Relaxed structures: Sc8AlInN10

Biaxial strain was applied to Sc8AlInN10 in the (001) plane. Positive strain is tensile. Indices refer to the conventional cell of the ordered crystal (P2/m). On the hexagonal axes of the simpler crystal in which Al and In aren't told apart, (001) is of the type {0001}. The atoms and the rest of the lattice relaxed, so that the only stress is the imposed one.

Sc8AlInN10 (P2/m), +1.5% biaxial strain in the (001) plane, relaxed in LDA (VASP):
{"group": "P2/m", "cell": {"a": 5.513, "b": 3.182, "c": 12.713, "beta": 98.16}, "sites": [["Al", "1a", 0, 0, 0], ["In", "1e", 0.5, 0.5, 0], ["N", "1f", 0, 0.5, 0.5], ["N", "1g", 0.5, 0, 0.5], ["N", "2m", 0.1036, 0, 0.299], ["N", "2m", 0.2795, 0, 0.9012], ["N", "2n", 0.1845, 0.5, 0.095], ["N", "2n", 0.4027, 0.5, 0.7035], ["Sc", "2m", 0.2, 0, 0.6012], ["Sc", "2m", 0.3971, 0, 0.1964], ["Sc", "2n", 0.0984, 0.5, 0.8036], ["Sc", "2n", 0.3001, 0.5, 0.399]]}

Sc8AlInN10 (P2/m), +3% biaxial strain in the (001) plane, relaxed in LDA (VASP):
{"group": "P2/m", "cell": {"a": 5.595, "b": 3.229, "c": 12.625, "beta": 98.34}, "sites": [["Al", "1a", 0, 0, 0], ["In", "1e", 0.5, 0.5, 0], ["N", "1f", 0, 0.5, 0.5], ["N", "1g", 0.5, 0, 0.5], ["N", "2m", 0.1038, 0, 0.299], ["N", "2m", 0.2785, 0, 0.9017], ["N", "2n", 0.1851, 0.5, 0.0957], ["N", "2n", 0.4028, 0.5, 0.7035], ["Sc", "2m", 0.2, 0, 0.6013], ["Sc", "2m", 0.3961, 0, 0.1967], ["Sc", "2n", 0.0983, 0.5, 0.8041], ["Sc", "2n", 0.2999, 0.5, 0.3991]]}

Sc8AlInN10 (P2/m), +4.5% biaxial strain in the (001) plane, relaxed in LDA (VASP):
{"group": "P2/m", "cell": {"a": 5.676, "b": 3.276, "c": 12.535, "beta": 98.52}, "sites": [["Al", "1a", 0, 0, 0], ["In", "1e", 0.5, 0.5, 0], ["N", "1f", 0, 0.5, 0.5], ["N", "1g", 0.5, 0, 0.5], ["N", "2m", 0.1042, 0, 0.299], ["N", "2m", 0.2771, 0, 0.9024], ["N", "2n", 0.1857, 0.5, 0.0965], ["N", "2n", 0.403, 0.5, 0.7036], ["Sc", "2m", 0.2001, 0, 0.6016], ["Sc", "2m", 0.3946, 0, 0.197], ["Sc", "2n", 0.0982, 0.5, 0.8046], ["Sc", "2n", 0.2997, 0.5, 0.3993]]}

Sc8AlInN10 (P2/m), +4.5% biaxial strain in the (001) plane, other dimensions held, relaxed in LDA (VASP):
{"group": "P2/m", "cell": {"a": 5.676, "b": 3.276, "c": 12.814, "beta": 98.35}, "sites": [["Al", "1a", 0, 0, 0], ["In", "1e", 0.5, 0.5, 0], ["N", "1f", 0, 0.5, 0.5], ["N", "1g", 0.5, 0, 0.5], ["N", "2m", 0.1045, 0, 0.299], ["N", "2m", 0.2769, 0, 0.9022], ["N", "2n", 0.1864, 0.5, 0.0965], ["N", "2n", 0.4027, 0.5, 0.7034], ["Sc", "2m", 0.1999, 0, 0.6015], ["Sc", "2m", 0.3951, 0, 0.1976], ["Sc", "2n", 0.0981, 0.5, 0.8048], ["Sc", "2n", 0.2998, 0.5, 0.3993]]}
